Computed properties of Ti2Pt2S5O3 (Cm)

This crystal was built from TiPtO4 (I41md) by replacing 62.5% of the O by S in an ordered pattern.

The geometry is from r2SCAN (our DFT code, 500 eV cutoff) under symmetry constraints. Single-point runs followed with the hybrid HSE06 (our DFT code). Values from PBEsol (our DFT code) and the machine-learned potential SevenNet-0 follow a separate relaxation.

Computing times, on virtual CPUs of a shared Intel Xeon server
Method | k-points | One run
r2SCAN (our DFT code) | 8×8×8 | 4.4 min on 6 CPUs
r2SCAN (VASP) | 8×8×8 | not given
PBEsol (our DFT code) | 8×8×8 | 3.4 min on 4 CPUs
mBEEF (VASP) | 8×8×8 | not given
r2SCAN (our DFT code, second run) | 8×8×8 | 4 min on 8 CPUs
HSE06 (our DFT code) | 8×8×8 | 6.2 min on 16 CPUs
HSEsol (our DFT code) | 8×8×8 | 5.8 min on 16 CPUs
SevenNet-0 | n/a | under 1 s on 1 CPU
PBEsol+DMFT (w2dynamics) | 6×6×6 | not given
One run is the wall time to compute the 12-atom cell from scratch, at fixed geometry with those k-points, plus any analysis of its bands, orbitals and charges, which differs between methods. DMFT's k-points and times are for primitive cells, which can have fewer atoms, and one run covers its bands and all the iterations of its loop.

An atom moved by 1.0 Å as the cell relaxed, so its bonds may not be those that it was built with. The formation energy's elemental references include the S8 molecule. HSE06 tends to make a metal's bands too wide and its moments too large, so a GGA is often nearer to measurement. The density of states is a broadened average over interpolated bands, and can be 20% or more from the value at the Fermi level itself.

The crystal is monoclinic (Cm). Its primitive cell in fractional coordinates:
a, b, c = 6.142, 6.352, 6.142 Å; α, β, γ = 112.35°, 102.56°, 112.11°
S 0.5191 0.2112 0.2237
S 0.9875 0.2112 0.6921
S 0.0659 0.7185 0.2802
S 0.4383 0.7185 0.6526
S 0.4935 0.3183 0.8248
O 0.991 0.177 0.1859
O 0.9398 0.7102 0.7705
O 0.5315 0.7323 0.2009
Ti 0.2469 0.3958 0.1489
Ti 0.9599 0.4823 0.5224
Pt 0.7555 0.7536 0.9981
Pt 0.5315 0.0314 0.5

Method | Formation energy (eV/atom) | Volume per atom (Å³) | Density of states within 0.4 eV of E_F (states/eV per atom)
r2SCAN | −1.205 | 15.52 | 0.15
HSE06 | n/a | n/a | 0.06
PBEsol | −1.131 | 15.16 | 0.19
SevenNet-0 | −1.031 | 15.65 | n/a

It has no band gap in r2SCAN, and the states at the Fermi level are mainly S p and Pt d. It has none in HSE06 or HSEsol either. Dynamical mean-field theory (PBEsol+DMFT in w2dynamics; U = 4.6 eV and J = 0.57 eV on Ti d; a static U of 8 eV on O p and 3 eV on S p) describes the paramagnet at 600 K. Such results depend on U and J, and some true Mott insulators stay metals. The paramagnet is a Fermi liquid. It has a mass enhancement of 1.0 and no large unscreened d moment.

At 0 K, SevenNet-0 finds it unstable against strain.